Relaxed structures: BeAgGaS3

Films of BeAgGaS3 with (100) faces were cut to different thicknesses. Each has the bulk's composition, and bare surfaces. Indices refer to the conventional cell of the ordered crystal (P-1). The in-plane lattice was held at the bulk's, and all atoms relaxed.

The (100) surface of BeAgGaS3 (P-1), 4.9 Å film, relaxed in LDA (GPAW):
12
Lattice="6.4577 0.0016 0 -0.0488 7.1876 0 0 0 15.9126" pbc="T T F"
S 1.061 1.534 6.34
Ga 5.286 0.954 6.519
S 4.008 2.846 7.144
S 1.671 5.619 7.134
Ag 4.001 6.005 7.354
Be 2.021 2.508 7.941
Be 1.19 0.236 7.972
Ag 5.619 3.927 8.558
S 1.491 4.312 8.778
S 5.612 7.087 8.768
Ga 4.382 1.791 9.394
S 2.15 1.209 9.573

The (100) surface of BeAgGaS3 (P-1), 9.7 Å film, relaxed in LDA (GPAW):
24
Lattice="6.4577 0.0016 0 -0.0488 7.1876 0 0 0 20.7816" pbc="T T F"
S 1.906 5.903 6.117
S 1.127 2.05 6.433
Ag 3.945 6.621 6.71
Ga 5.459 1.553 6.813
Be 1.374 0.137 7.364
S 4.119 2.988 7.964
Be 1.991 2.49 8.296
S 5.681 6.85 8.266
S 1.392 4.216 9.18
S 2.136 0.636 9.315
Ag 5.471 4.487 9.377
Ga 4.354 1.161 9.503
Ga 2.069 4.325 11.279
Ag 0.951 1 11.405
S 4.286 4.85 11.467
S 5.03 1.271 11.601
Be 4.431 2.997 12.486
S 0.693 5.824 12.516
S 2.303 2.498 12.817
Be 5.048 5.349 13.417
Ga 0.963 3.933 13.969
Ag 2.429 6.053 14.072
S 5.295 3.437 14.349
S 4.467 6.771 14.664

The (100) surface of BeAgGaS3 (P-1), 14.6 Å film, relaxed in LDA (GPAW):
36
Lattice="6.4577 0.0016 0 -0.0488 7.1876 0 0 0 25.6506" pbc="T T F"
S 2.008 3.067 4.51
Ag 4.068 3.298 5.34
Be 1.456 3.577 6.329
S 1.174 5.708 6.512
Ga 5.526 5.007 6.561
S 5.819 2.654 6.755
S 2.155 2.996 8.281
Be 2.032 5.137 8.326
S 4.189 5.589 8.323
Ga 4.412 3.199 8.561
S 1.236 6.132 9.945
Ag 1.302 1.411 10.026
Ag 5.216 6.965 10.138
S 5.277 2.228 10.375
Ga 2.076 5.128 11.763
S 2.265 2.775 11.921
Be 4.378 3.22 11.933
S 4.359 5.379 11.883
Be 5.255 5.009 13.718
S 0.911 5.453 13.73
S 5.275 2.85 13.768
Ga 1.1 3.1 13.888
S 4.356 6.002 15.276
Ag 4.417 1.264 15.513
Ag 1.874 6.817 15.624
S 1.94 2.096 15.706
Ga 5.222 5.03 17.089
S 5.444 2.641 17.328
Be 1.143 3.091 17.325
S 1.021 5.232 17.37
S 3.815 5.576 18.896
S 2.002 2.52 19.139
Ga 4.107 3.222 19.089
Be 1.72 4.651 19.322
Ag 5.565 4.932 20.31
S 1.168 5.161 21.141
